Relaxed structures: Ge2As2Te5

Biaxial strain was applied to Ge2As2Te5 in the (0001) plane. Positive strain is tensile. Indices refer to the conventional cell of the ordered crystal (P-3m1). The atoms and the rest of the lattice relaxed, so that the only stress is the imposed one.

Ge2As2Te5 (P-3m1), -2% biaxial strain in the (0001) plane, relaxed in rev-vdW-DF2 (VASP):
{"group": "P-3m1", "cell": {"a": 4.066, "c": 17.06}, "sites": [["As", "2c", 0, 0, 0.1807], ["Ge", "2d", "1/3", "2/3", 0.6057], ["Te", "1b", 0, 0, 0.5], ["Te", "2d", "1/3", "2/3", 0.2912], ["Te", "2d", "1/3", "2/3", 0.9123]]}

Ge2As2Te5 (P-3m1), -1% biaxial strain in the (0001) plane, relaxed in rev-vdW-DF2 (VASP):
{"group": "P-3m1", "cell": {"a": 4.108, "c": 16.867}, "sites": [["As", "2c", 0, 0, 0.1796], ["Ge", "2d", "1/3", "2/3", 0.6061], ["Te", "1b", 0, 0, 0.5], ["Te", "2d", "1/3", "2/3", 0.2904], ["Te", "2d", "1/3", "2/3", 0.9136]]}

Ge2As2Te5 (P-3m1), +1% biaxial strain in the (0001) plane, relaxed in rev-vdW-DF2 (VASP):
{"group": "P-3m1", "cell": {"a": 4.191, "c": 16.498}, "sites": [["As", "2c", 0, 0, 0.1772], ["Ge", "2d", "1/3", "2/3", 0.607], ["Te", "1b", 0, 0, 0.5], ["Te", "2d", "1/3", "2/3", 0.2886], ["Te", "2d", "1/3", "2/3", 0.9163]]}

Ge2As2Te5 (P-3m1), +2% biaxial strain in the (0001) plane, relaxed in rev-vdW-DF2 (VASP):
{"group": "P-3m1", "cell": {"a": 4.232, "c": 16.312}, "sites": [["As", "2c", 0, 0, 0.1761], ["Ge", "2d", "1/3", "2/3", 0.6074], ["Te", "1b", 0, 0, 0.5], ["Te", "2d", "1/3", "2/3", 0.2878], ["Te", "2d", "1/3", "2/3", 0.9174]]}

Ge2As2Te5 (P-3m1), +2% biaxial strain in the (0001) plane, other dimensions held, relaxed in rev-vdW-DF2 (VASP):
{"group": "P-3m1", "cell": {"a": 4.232, "c": 16.68}, "sites": [["As", "2c", 0, 0, 0.1797], ["Ge", "2d", "1/3", "2/3", 0.6062], ["Te", "1b", 0, 0, 0.5], ["Te", "2d", "1/3", "2/3", 0.2903], ["Te", "2d", "1/3", "2/3", 0.9121]]}
